Relaxed structures: Ge2Sn3SiN8

Biaxial strain was applied to Ge2Sn3SiN8 in the (100) plane. Positive strain is tensile. Indices refer to the conventional cell of the ordered crystal (Pm). The atoms and the rest of the lattice relaxed, so that the only stress is the imposed one.

Ge2Sn3SiN8 (Pm), -1.5% biaxial strain in the (100) plane, relaxed in r2SCAN (VASP):
{"group": "Pm", "cell": {"a": 8.309, "b": 3.168, "c": 8.423, "beta": 118.96}, "sites": [["Ge", "1a", 0.4041, 0, 0.179], ["Ge", "1b", 0.2472, 0.5, 0.4138], ["N", "1a", 0.3007, 0, 0.3313], ["N", "1a", 0.6533, 0, 0.3383], ["N", "1a", 0.7016, 0, 0.9809], ["N", "1a", 0.9857, 0, 0.6806], ["N", "1b", 0.0024, 0.5, 0.3422], ["N", "1b", 0.333, 0.5, 0.6597], ["N", "1b", 0.3349, 0.5, 0.04], ["N", "1b", 0.6887, 0.5, 0.6295], ["Si", "1a", 0.7474, 0, 0.5717], ["Sn", "1a", 0.8406, 0, 0.2519], ["Sn", "1b", 0.1539, 0.5, 0.7591], ["Sn", "1b", 0.6065, 0.5, 0.8221]]}

Ge2Sn3SiN8 (Pm), -1.5% biaxial strain in the (100) plane, relaxed in PBE (VASP):
{"group": "Pm", "cell": {"a": 8.371, "b": 3.196, "c": 8.5, "beta": 119.07}, "sites": [["Ge", "1a", 0.4026, 0, 0.1776], ["Ge", "1b", 0.2474, 0.5, 0.414], ["N", "1a", 0.2973, 0, 0.3285], ["N", "1a", 0.6525, 0, 0.3376], ["N", "1a", 0.7104, 0, 0.981], ["N", "1a", 0.9843, 0, 0.6833], ["N", "1b", 0.0028, 0.5, 0.3487], ["N", "1b", 0.3341, 0.5, 0.6605], ["N", "1b", 0.3355, 0.5, 0.0387], ["N", "1b", 0.6858, 0.5, 0.6269], ["Si", "1a", 0.7458, 0, 0.5707], ["Sn", "1a", 0.8408, 0, 0.2523], ["Sn", "1b", 0.1523, 0.5, 0.7572], ["Sn", "1b", 0.6084, 0.5, 0.8231]]}

Ge2Sn3SiN8 (Pm), -0.75% biaxial strain in the (100) plane, relaxed in r2SCAN (VASP):
{"group": "Pm", "cell": {"a": 8.372, "b": 3.192, "c": 8.396, "beta": 119.25}, "sites": [["Ge", "1a", 0.4064, 0, 0.1808], ["Ge", "1b", 0.2444, 0.5, 0.4099], ["N", "1a", 0.3017, 0, 0.3317], ["N", "1a", 0.6551, 0, 0.3412], ["N", "1a", 0.6891, 0, 0.9798], ["N", "1a", 0.9891, 0, 0.6794], ["N", "1b", 0.3308, 0.5, 0.657], ["N", "1b", 0.3363, 0.5, 0.0422], ["N", "1b", 0.6963, 0.5, 0.6363], ["N", "1b", 0.9998, 0.5, 0.3323], ["Si", "1a", 0.752, 0, 0.5763], ["Sn", "1a", 0.8395, 0, 0.2521], ["Sn", "1b", 0.1561, 0.5, 0.76], ["Sn", "1b", 0.6035, 0.5, 0.8209]]}

Ge2Sn3SiN8 (Pm), -0.75% biaxial strain in the (100) plane, relaxed in PBE (VASP):
{"group": "Pm", "cell": {"a": 8.435, "b": 3.22, "c": 8.477, "beta": 119.34}, "sites": [["Ge", "1a", 0.4048, 0, 0.1796], ["Ge", "1b", 0.2446, 0.5, 0.4106], ["N", "1a", 0.2988, 0, 0.3295], ["N", "1a", 0.6542, 0, 0.3403], ["N", "1a", 0.6975, 0, 0.9796], ["N", "1a", 0.9878, 0, 0.6817], ["N", "1b", 0.0002, 0.5, 0.3392], ["N", "1b", 0.3321, 0.5, 0.658], ["N", "1b", 0.3365, 0.5, 0.041], ["N", "1b", 0.6935, 0.5, 0.6333], ["Si", "1a", 0.7504, 0, 0.5749], ["Sn", "1a", 0.8396, 0, 0.2523], ["Sn", "1b", 0.1545, 0.5, 0.7583], ["Sn", "1b", 0.6055, 0.5, 0.8216]]}

Ge2Sn3SiN8 (Pm), +0.75% biaxial strain in the (100) plane, relaxed in r2SCAN (VASP):
{"group": "Pm", "cell": {"a": 8.338, "b": 3.24, "c": 8.428, "beta": 119.09}, "sites": [["Ge", "1a", 0.2256, 0, 0.4092], ["Ge", "1b", 0.8357, 0.5, 0.2384], ["N", "1a", 0.3118, 0, 0.6575], ["N", "1a", 0.3165, 0, 0.9945], ["N", "1a", 0.6961, 0, 0.6736], ["N", "1a", 0.9702, 0, 0.3], ["N", "1b", 0.0609, 0.5, 0.7088], ["N", "1b", 0.2934, 0.5, 0.3389], ["N", "1b", 0.675, 0.5, 0.3279], ["N", "1b", 0.6752, 0.5, 0.9945], ["Si", "1a", 0.1756, 0, 0.76], ["Sn", "1a", 0.5846, 0, 0.8376], ["Sn", "1b", 0.3989, 0.5, 0.1591], ["Sn", "1b", 0.7807, 0.5, 0.5999]]}

Ge2Sn3SiN8 (Pm), +0.75% biaxial strain in the (100) plane, relaxed in PBE (VASP):
{"group": "Pm", "cell": {"a": 8.418, "b": 3.269, "c": 8.499, "beta": 119.19}, "sites": [["Ge", "1a", 0.2256, 0, 0.4088], ["Ge", "1b", 0.8356, 0.5, 0.2386], ["N", "1a", 0.3119, 0, 0.6577], ["N", "1a", 0.315, 0, 0.9943], ["N", "1a", 0.6966, 0, 0.6739], ["N", "1a", 0.9702, 0, 0.2993], ["N", "1b", 0.0614, 0.5, 0.7085], ["N", "1b", 0.2938, 0.5, 0.3391], ["N", "1b", 0.6738, 0.5, 0.9945], ["N", "1b", 0.6753, 0.5, 0.3283], ["Si", "1a", 0.1757, 0, 0.7598], ["Sn", "1a", 0.5849, 0, 0.8376], ["Sn", "1b", 0.3988, 0.5, 0.1588], ["Sn", "1b", 0.7813, 0.5, 0.6008]]}

Ge2Sn3SiN8 (Pm), +1.5% biaxial strain in the (100) plane, relaxed in r2SCAN (VASP):
{"group": "Pm", "cell": {"a": 8.31, "b": 3.264, "c": 8.4, "beta": 118.35}, "sites": [["Ge", "1a", 0.2253, 0, 0.4099], ["Ge", "1b", 0.836, 0.5, 0.2351], ["N", "1a", 0.3106, 0, 0.6582], ["N", "1a", 0.3189, 0, 0.9967], ["N", "1a", 0.6929, 0, 0.6693], ["N", "1a", 0.9701, 0, 0.2976], ["N", "1b", 0.0612, 0.5, 0.7143], ["N", "1b", 0.2935, 0.5, 0.3402], ["N", "1b", 0.6759, 0.5, 0.3271], ["N", "1b", 0.6761, 0.5, 0.992], ["Si", "1a", 0.1755, 0, 0.7637], ["Sn", "1a", 0.583, 0, 0.8368], ["Sn", "1b", 0.4006, 0.5, 0.1602], ["Sn", "1b", 0.7804, 0.5, 0.5989]]}

Ge2Sn3SiN8 (Pm), +1.5% biaxial strain in the (100) plane, relaxed in PBE (VASP):
{"group": "Pm", "cell": {"a": 8.388, "b": 3.293, "c": 8.473, "beta": 118.46}, "sites": [["Ge", "1a", 0.2255, 0, 0.4099], ["Ge", "1b", 0.8361, 0.5, 0.2355], ["N", "1a", 0.3109, 0, 0.6587], ["N", "1a", 0.3178, 0, 0.9967], ["N", "1a", 0.6917, 0, 0.6679], ["N", "1a", 0.9703, 0, 0.2976], ["N", "1b", 0.0616, 0.5, 0.7142], ["N", "1b", 0.2937, 0.5, 0.3404], ["N", "1b", 0.676, 0.5, 0.3272], ["N", "1b", 0.6763, 0.5, 0.9919], ["Si", "1a", 0.1756, 0, 0.7635], ["Sn", "1a", 0.5836, 0, 0.8368], ["Sn", "1b", 0.4003, 0.5, 0.1602], ["Sn", "1b", 0.7808, 0.5, 0.5995]]}

Ge2Sn3SiN8 (Pm), +1.5% biaxial strain in the (100) plane, other dimensions held, relaxed in r2SCAN (VASP):
{"group": "Pm", "cell": {"a": 8.399, "b": 3.264, "c": 8.488, "beta": 119.07}, "sites": [["Ge", "1a", 0.2234, 0, 0.4095], ["Ge", "1b", 0.8335, 0.5, 0.2364], ["N", "1a", 0.3125, 0, 0.6585], ["N", "1a", 0.3164, 0, 0.9961], ["N", "1a", 0.6987, 0, 0.6733], ["N", "1a", 0.9684, 0, 0.2996], ["N", "1b", 0.0626, 0.5, 0.7102], ["N", "1b", 0.2914, 0.5, 0.3392], ["N", "1b", 0.6743, 0.5, 0.3272], ["N", "1b", 0.6748, 0.5, 0.9926], ["Si", "1a", 0.1776, 0, 0.762], ["Sn", "1a", 0.5859, 0, 0.8359], ["Sn", "1b", 0.3979, 0.5, 0.1602], ["Sn", "1b", 0.7825, 0.5, 0.5993]]}

Ge2Sn3SiN8 (Pm), +1.5% biaxial strain in the (100) plane, other dimensions held, relaxed in PBE (VASP):
{"group": "Pm", "cell": {"a": 8.479, "b": 3.293, "c": 8.556, "beta": 119.16}, "sites": [["Ge", "1a", 0.2234, 0, 0.4091], ["Ge", "1b", 0.8334, 0.5, 0.2365], ["N", "1a", 0.3124, 0, 0.6586], ["N", "1a", 0.3153, 0, 0.996], ["N", "1a", 0.6989, 0, 0.6734], ["N", "1a", 0.9684, 0, 0.2988], ["N", "1b", 0.0631, 0.5, 0.7102], ["N", "1b", 0.2918, 0.5, 0.3394], ["N", "1b", 0.6735, 0.5, 0.9924], ["N", "1b", 0.6747, 0.5, 0.3276], ["Si", "1a", 0.1777, 0, 0.7618], ["Sn", "1a", 0.5861, 0, 0.8357], ["Sn", "1b", 0.398, 0.5, 0.16], ["Sn", "1b", 0.7832, 0.5, 0.6003]]}
